CdSnMoO6 (P312)

The starting structure is that of PbAs2O6 (P-31m), with Pb replaced by Cd and As replaced by equal parts of Sn and Mo in one ordered arrangement.

Method
We optimised the atoms and lattice with plane-wave PBE in VASP, keeping the symmetry. We then ran the hybrid HSE06@PBE (GPAW) on the result. For comparison we relaxed it with the machine-learned potential PET-OMat-S.

Computing times, on virtual CPUs of a shared server
Method | k-points | One run
PBE (VASP) | 6×6×5 | not given
revTPSS (VASP) | 6×6×5 | not given
HSE06@PBE (GPAW) | 3×3×3 | 2.2 min on 2 CPUs
PET-OMat-S | n/a | under 1 s on 1 CPU
One run is the wall time to compute the 9-atom cell from scratch, at fixed geometry with those k-points, plus any analysis of its bands, orbitals and charges, which differs between methods.

The HSE06@PBE k-mesh misses a band edge, which was reached by a step of 0.10 eV along the PBE bands.

Structure
Trigonal, P312 (No. 149), with a = 5.340 Å, c = 4.852 Å
O 6l (0.3537, 0.0444, 0.277)
Mo 1f (2/3, 1/3, 1/2)
Cd 1c (1/3, 2/3, 0)
Sn 1b (0, 0, 1/2)

Cd has 6 O at 2.38 Å; Sn has 6 O at 2.08 Å; Mo has 6 O at 1.94 Å.

Properties
Band gap (eV): PBE gives 1.86, HSE06@PBE gives 3.53
Formation energy (eV/atom): PBE gives −1.584
Volume per atom (Å³): PBE gives 13.31, PET-OMat-S gives 13.31
Bulk modulus (GPa): PBE gives 103, PET-OMat-S gives 104
Harmonic-mean hole mass (m_e): PBE gives 1.27
Long-wavelength refractive index: PBE gives 2.42
Shear modulus (GPa): PBE gives 35, PET-OMat-S gives 37
Debye temperature from elasticity (K): PBE gives 343, PET-OMat-S gives 353
Highest TO phonon at Γ (cm⁻¹): PBE gives 708, PET-OMat-S gives 692

In PBE the gap is indirect; the valence edge is mainly O p; the conduction edge is mainly Mo d.

Stability
At 0 K, PBE finds a vibration that is very soft or unstable.